Relaxed structures: K2H6GeO6

In K2H6GeO6, every K atom was replaced by Na or Cs. Each began in the structure of K2H6GeO6, and the atoms and the lattice relaxed within its symmetry.

K2H6GeO6 (R-3), relaxed in optPBE-vdW (VASP):
{"group": "R-3", "cell": {"a": 6.485, "c": 12.416}, "sites": [["Ge", "3a", 0, 0, 0], ["H", "18f", 0.0224, 0.5802, 0.7993], ["K", "6c", 0, 0, 0.2911], ["O", "18f", 0.0556, 0.4732, 0.7555]]}

Cs2H6GeO6 (R-3), relaxed in optPBE-vdW (VASP):
{"group": "R-3", "cell": {"a": 7.185, "c": 12.931}, "sites": [["Cs", "6c", 0, 0, 0.3055], ["Ge", "3a", 0, 0, 0], ["H", "18f", 0.0571, 0.5961, 0.7921], ["O", "18f", 0.0773, 0.2501, 0.0868]]}

Cs2H6GeO6 (R-3), relaxed in r2SCAN (our DFT code):
{"group": "R-3", "cell": {"a": 7.054, "c": 13.268}, "sites": [["Cs", "6c", 0, 0, 0.2973], ["Ge", "3a", 0, 0, 0], ["H", "18f", 0.0577, 0.5904, 0.788], ["O", "18f", 0.0723, 0.2491, 0.0827]]}
